Tetragonal AuSbS2 from first principles

This crystal was built from AuSbO2 (P4mm; itself made from PbO by substitution) by replacing O by S.

Method
We optimised the atoms and lattice with plane-wave PBE+D3(BJ) in VASP, keeping the symmetry.

Computing times, on virtual CPUs of a shared server
Method | k-points | One run
PBE+D3(BJ) (VASP) | 8×8×7 | 62 s on 1 CPU
HSEsol (VASP) | 4×4×4 | 11 min on 2 CPUs
One run is the wall time to compute the 4-atom cell from scratch, at fixed geometry with those k-points, plus any analysis of its bands, orbitals and charges, which differs between methods.

The cell's proportions changed by 55% as it relaxed. The density of states is a broadened average over interpolated bands, and can be 20% or more from the value at the Fermi level itself. The orbitals' densities at the program's own Fermi level add up to more than the PBE+D3(BJ) density of states. Two such values in three are over 10% too low, and some by half. The formation energy's elemental references include the S8 molecule. The Fermi velocity is from interpolated bands, which at times puts it 10 to 20% too low.

Structure
The crystal is tetragonal (P4mm). Its primitive cell in POSCAR format:
AuSbS2
1.0
4.8962 0 0
0 4.8962 0
0 0 3.5836
S Sb Au
2 1 1
Direct
0.5 0 0.0649
0 0.5 0.0649
0 0 0.7488
0.5 0.5 0.1213

Properties
Method | Formation energy (eV/atom) | Volume per atom (Å³) | Density of states at E_F (states/eV per atom) | Mean Fermi velocity (10⁵ m/s)
PBE+D3(BJ) | −0.066 | 21.48 | 0.25 | 9.6

It has no band gap in PBE+D3(BJ).